Computed properties of La2FeCoO6 (R-3)

This crystal was modelled from LaCoO3 (C2/c) by replacing 50% of the Co by Fe in an ordered pattern.

How was it computed?
Structure relaxed by r2SCAN in the program VASP. Also run on that structure: the hybrid HSE06 (VASP). Relaxed separately: PBEsol (VASP).

Computing times, on virtual CPUs of a shared Intel Xeon server
Method | k-points | One run
r2SCAN (VASP) | 8×8×8 | not given
r2SCAN (GPAW) | 8×8×8 | 21 min on 8 CPUs
PBEsol (VASP) | 8×8×8 | not given
MS1 (VASP) | 8×8×8 | not given
HSEsol (VASP) | 4×4×4 | not given
HSE06 (VASP) | 8×8×8 | not given
One run is the wall time to compute the 10-atom cell from scratch, at fixed geometry with those k-points, plus any analysis of its bands, orbitals and charges, which differs between methods. HSE06 (VASP) takes its exact exchange from every second k-point along each axis.

The spins were started parallel, and another order may lie lower.

Where are the atoms?
Trigonal, R-3 (No. 148, hexagonal axes), with a = 5.490 Å, c = 13.188 Å
O 18f (0.2203, 0.3276, 0.0824)
Fe 3b (0, 0, 1/2)
Co 3a (0, 0, 0)
La 6c (0, 0, 0.2492)

Fe has 6 O at 1.98 Å; Co has 6 O at 1.92 Å.

What does the calculation predict?
Method | Band gap (eV) | Formation energy (eV/atom) | Spin moment per atom (μB) | Volume per atom (Å³)
r2SCAN | 1.17 | −2.740 | 0.50 | 11.48
HSE06 | 2.94 | n/a | 0.50 | n/a
PBEsol | 0.12 | −2.466 | 0.50 | 11.16

In r2SCAN the conduction edge is mainly Fe d and Co d. PBEsol+DMFT in the program w2dynamics has no result, as its Monte Carlo chains stayed in different states.

What has been measured?
The measured lattice constant a is 5.49 Å at 293 K (Wang et al., 2018; the middle of 4 reports; on samples of about this composition whose sites are disordered), while r2SCAN gives 5.490 Å for the parent's cell size. The measured lattice constant c is 13.2343 Å at 300 K (Haripriya et al., 2019; the middle of 4 reports; on samples of about this composition whose sites are disordered), while r2SCAN gives 13.188 Å for the parent's cell size.

What is known of its stability?
At 0 K, the machine-learned potential PET-OMat-S finds no imaginary vibration in a supercell of 80 atoms.